Relaxed structures: GeSi3

In GeSi3, every Ge atom was replaced by C or Sn. Each began in the structure of GeSi3, and the atoms and the lattice relaxed within its symmetry.

CSi3 (R3), relaxed in PBEsol (VASP):
{"group": "R3", "cell": {"a": 5.941, "c": 17.083}, "sites": [["C", "3a", 0, 0, 0.3637], ["C", "3a", 0, 0, 0.4609], ["C", "3a", 0, 0, 0.8247], ["Si", "3a", 0, 0, 0.0076], ["Si", "3a", 0, 0, 0.1407], ["Si", "3a", 0, 0, 0.7134], ["Si", "9b", 0.0136, 0.3826, 0.1799], ["Si", "9b", 0.0279, 0.3052, 0.3164]]}

SnSi3 (R3), relaxed in PBEsol (VASP):
{"group": "R3", "cell": {"a": 6.946, "c": 19.877}, "sites": [["Si", "3a", 0, 0, 0.3251], ["Si", "3a", 0, 0, 0.8515], ["Si", "3a", 0, 0, 0.9755], ["Si", "9b", 0.0089, 0.358, 0.6896], ["Si", "9b", 0.0118, 0.3207, 0.8081], ["Sn", "3a", 0, 0, 0.195], ["Sn", "3a", 0, 0, 0.511], ["Sn", "3a", 0, 0, 0.6488]]}

SnSi3 (R3), held on the lattice of GeSi3, relaxed in PBEsol (VASP):
{"group": "R3", "cell": {"a": 6.693, "c": 19.155}, "sites": [["Si", "3a", 0, 0, 0.3293], ["Si", "3a", 0, 0, 0.8501], ["Si", "3a", 0, 0, 0.972], ["Si", "9b", 0.0083, 0.3602, 0.4745], ["Si", "9b", 0.0141, 0.3627, 0.6892], ["Sn", "3a", 0, 0, 0.1999], ["Sn", "3a", 0, 0, 0.5093], ["Sn", "3a", 0, 0, 0.6483]]}
